Relaxed structures: YIr3

One point defect at a time was put into YIr3: Ir vacancy (site 1 of 3); H interstitial. The perfect cell has 36 atoms. Its lattice was held, and the atoms relaxed.

YIr3 (C2/m), relaxed in PBEsol:
{"group": "C2/m", "cell": {"a": 9.092, "b": 5.249, "c": 9.191, "beta": 109.25}, "sites": [["Ir", "2d", 0, 0.5, 0.5], ["Ir", "4i", 0.0801, 0.5, 0.244], ["Ir", "4i", 0.1701, 0.5, 0.0014], ["Ir", "8j", 0.1683, 0.2507, 0.7529], ["Y", "2a", 0, 0, 0], ["Y", "4i", 0.1391, 0, 0.4183]]}

A neutral Ir vacancy (site 1 of 3) in YIr3 (C2/m), 36-atom cell, relaxed in PBEsol:
{"group": "C2/m", "cell": {"a": 9.092, "b": 15.747, "c": 9.191, "beta": 109.25}, "sites": [["Ir", "4h", 0, 0.3323, 0.5], ["Ir", "4i", 0.0853, 0, 0.2565], ["Ir", "4i", 0.1512, 0, 0.0022], ["Ir", "8j", 0.0794, 0.3341, 0.2404], ["Ir", "8j", 0.1641, 0.0822, 0.748], ["Ir", "8j", 0.1676, 0.4174, 0.7478], ["Ir", "8j", 0.1698, 0.2502, 0.7601], ["Ir", "8j", 0.1771, 0.3427, 0.0024], ["Y", "2b", 0, 0.5, 0], ["Y", "4g", 0, 0.176, 0], ["Y", "4i", 0.139, 0.5, 0.4155], ["Y", "8j", 0.1394, 0.1681, 0.4184]]}

A neutral Ir vacancy (site 1 of 3) in YIr3 (C2/m), 36-atom cell, relaxed in r2SCAN:
{"group": "C2/m", "cell": {"a": 9.138, "b": 15.828, "c": 9.25, "beta": 109.23}, "sites": [["Ir", "4h", 0, 0.3326, 0.5], ["Ir", "4i", 0.0853, 0, 0.2571], ["Ir", "4i", 0.1491, 0, 0.0035], ["Ir", "8j", 0.079, 0.3342, 0.2398], ["Ir", "8j", 0.1642, 0.0821, 0.7485], ["Ir", "8j", 0.1675, 0.4175, 0.7482], ["Ir", "8j", 0.1699, 0.2502, 0.7609], ["Ir", "8j", 0.1778, 0.3433, 0.0029], ["Y", "2b", 0, 0.5, 0], ["Y", "4g", 0, 0.177, 0], ["Y", "4i", 0.1392, 0.5, 0.415], ["Y", "8j", 0.1391, 0.1682, 0.4177]]}

A neutral H interstitial in YIr3 (C2/m), 36-atom cell, relaxed in PBEsol:
37
Lattice="-7.8736 -4.5458 0 7.8736 -4.5458 0 2.6245 1.5153 8.6773" pbc="T T T"
Y 2.634 -4.561 -0.001
Ir -5.319 -3.195 0.007
Ir 0.016 -3.13 0.026
Ir 5.208 -3.031 0.016
Y -0.041 -0.037 0.007
Y -2.586 -4.562 0.085
Ir -1.297 -6.821 2.121
Ir 1.323 -6.82 2.137
Ir 5.26 -4.548 2.124
Ir -3.936 -2.278 2.088
Ir -1.3 -2.269 2.115
Ir 1.335 -2.268 2.094
Ir 0.024 -4.558 2.174
Ir -5.234 -4.545 2.222
Ir 3.941 -2.272 2.159
Y 2.644 -4.558 3.619
Y -2.62 -4.55 3.634
Y -0.005 -0.011 3.641
Ir 0.006 -6.082 4.345
Ir 5.241 -6.064 4.311
Ir 2.625 -1.538 4.358
Y 2.612 -7.582 5.039
Y 0.008 -3.084 4.992
Y 5.238 -3.028 5.037
Ir -2.667 -3.068 6.431
Ir -1.319 -5.324 6.54
Ir 3.931 -5.315 6.533
Ir 2.643 -3.064 6.508
Ir 7.852 -3.041 6.537
Ir 1.302 -5.33 6.578
Ir 6.483 -5.296 6.576
Ir 1.361 -0.756 6.572
Ir 3.928 -0.762 6.598
H -0.022 -1.772 6.799
Ir 2.661 -4.532 8.671
Ir 7.871 -4.513 8.674
Ir -2.56 -4.426 8.673

A neutral H interstitial in YIr3 (C2/m), 36-atom cell, relaxed in r2SCAN:
37
Lattice="-7.9138 -4.569 0 7.9138 -4.569 0 2.6379 1.523 8.7345" pbc="T T T"
Ir -2.72 -7.554 0.02
Ir -5.339 -3.248 0.01
Ir 0.046 -3.097 0.044
Y -0.05 -0.052 0.011
Y -2.554 -4.545 0.069
Ir -1.308 -6.864 2.143
Ir 1.327 -6.868 2.134
Ir 0.027 -4.598 2.143
Ir 5.279 -4.573 2.114
Ir -3.957 -2.298 2.1
Ir -1.312 -2.277 2.119
Ir 1.355 -2.281 2.116
Ir -5.256 -4.578 2.25
Ir 3.96 -2.292 2.214
Y -2.627 -4.571 3.647
Y 2.655 -4.592 3.637
Y -0.009 -0.014 3.661
Ir 5.267 -6.092 4.331
Ir 0.01 -6.116 4.358
Ir 2.635 -1.548 4.417
Y 0.016 -3.101 5.019
Y 2.62 -7.623 5.084
Y 5.259 -3.042 5.085
Ir -2.687 -3.082 6.467
Ir 1.299 -5.358 6.609
Ir -1.325 -5.345 6.551
Ir 3.955 -5.34 6.581
Ir 6.506 -5.325 6.616
Ir 2.665 -3.073 6.606
Ir 7.887 -3.043 6.601
Ir 1.372 -0.758 6.644
Ir 3.953 -0.756 6.654
H -0.027 -1.75 6.798
Ir 2.648 -4.633 8.719
Ir -2.507 -4.45 8.731
Ir 7.879 -4.531 8.727
Y 5.264 -3.075 8.733
